Relaxed structures: Hf4NbC4

One point defect at a time was put into Hf4NbC4: C vacancy; Ne interstitial. The perfect cell has 36 atoms. Its lattice was held, and the atoms relaxed.

A neutral C vacancy in Hf4NbC4 (I4/m), 36-atom cell, relaxed in r2SCAN:
35
Lattice="0 -7.2631 4.624 -7.2631 0 4.624 0 -7.2631 -4.624" pbc="T T T"
Hf -2.233 -6.477 -2.37
Hf -0.787 -9.491 -2.305
Hf -1.384 -11.661 0
C -0.695 -9.38 0
Hf -2.866 -8.733 0
C -5.116 -7.959 0
Hf -4.5 -5.854 0
Hf -1.366 -4.347 0
C -0.716 -2.177 0
Nb -0.001 -0.02 0
C -4.327 -13.043 2.325
C -1.486 -11.612 2.329
Nb -3.629 -10.901 2.287
C -5.776 -10.196 2.317
Hf -0.787 -9.491 2.305
C -2.923 -8.725 2.314
Hf -5.009 -8.052 2.299
C -4.327 -5.78 2.299
Hf -6.497 -5.014 2.326
C -1.486 -4.349 2.295
Nb -3.629 -3.638 2.337
C -5.776 -2.933 2.307
C -2.923 -1.462 2.31
Hf -2.233 -6.477 2.37
C -6.55 -12.387 4.624
Hf -5.875 -10.119 4.624
Hf -2.855 -8.65 4.624
C -5.118 -7.956 4.624
Nb -7.174 -7.302 4.624
C -2.168 -6.546 4.624
Hf -4.416 -5.862 4.624
C -6.581 -5.139 4.624
Hf -5.877 -2.848 4.624
Hf -5.009 -8.052 6.949
Hf -6.497 -5.014 6.922

A neutral C vacancy in Hf4NbC4 (I4/m), 36-atom cell, relaxed in PBEsol:
35
Lattice="0 -7.2082 4.5912 -7.2082 0 4.5912 0 -7.2082 -4.5912" pbc="T T T"
Hf -2.21 -6.435 -2.35
Hf -0.775 -9.414 -2.288
Hf -1.379 -11.569 0
C -0.692 -9.309 0
Hf -2.852 -8.667 0
C -5.077 -7.898 0
Hf -4.456 -5.803 0
Hf -1.365 -4.314 0
C -0.71 -2.159 0
Nb -0.002 -0.019 0
C -4.294 -12.945 2.309
C -1.476 -11.521 2.312
Nb -3.602 -10.817 2.271
C -5.732 -10.119 2.3
Hf -0.775 -9.414 2.288
C -2.901 -8.66 2.296
Hf -4.979 -7.983 2.283
C -4.294 -5.737 2.282
Hf -6.452 -4.983 2.309
C -1.476 -4.313 2.28
Nb -3.602 -3.609 2.32
C -5.732 -2.911 2.292
C -2.901 -1.452 2.295
Hf -2.21 -6.435 2.35
C -6.503 -12.294 4.591
Hf -5.823 -10.049 4.591
Hf -2.839 -8.592 4.591
C -5.078 -7.896 4.591
Nb -7.116 -7.245 4.591
C -2.149 -6.498 4.591
Hf -4.375 -5.809 4.591
C -6.532 -5.1 4.591
Hf -5.828 -2.832 4.591
Hf -4.979 -7.983 6.899
Hf -6.452 -4.983 6.874

A neutral Ne interstitial in Hf4NbC4 (I4/m), 36-atom cell, relaxed in r2SCAN:
{"group": "I4/m", "cell": {"a": 10.272, "c": 9.248}, "sites": [["C", "8h", 0.0958, 0.3064, 0], ["C", "8h", 0.0978, 0.2979, 0.5], ["C", "16i", 0.0986, 0.8058, 0.2502], ["Hf", "8h", 0.1008, 0.7902, 0], ["Hf", "8h", 0.1066, 0.7796, 0.5], ["Hf", "16i", 0.099, 0.2895, 0.2525], ["Nb", "4c", 0, 0.5, 0], ["Nb", "4e", 0, 0, 0.2002], ["Ne", "2b", 0, 0, 0.5]]}

A neutral Ne interstitial in Hf4NbC4 (I4/m), 36-atom cell, relaxed in PBEsol:
{"group": "I4/m", "cell": {"a": 10.194, "c": 9.182}, "sites": [["C", "8h", 0.0958, 0.3054, 0], ["C", "8h", 0.0977, 0.2992, 0.5], ["C", "16i", 0.0987, 0.8059, 0.2502], ["Hf", "8h", 0.1012, 0.7906, 0], ["Hf", "8h", 0.1063, 0.7807, 0.5], ["Hf", "16i", 0.0991, 0.2907, 0.2522], ["Nb", "4c", 0, 0.5, 0], ["Nb", "4e", 0, 0, 0.2036], ["Ne", "2b", 0, 0, 0.5]]}
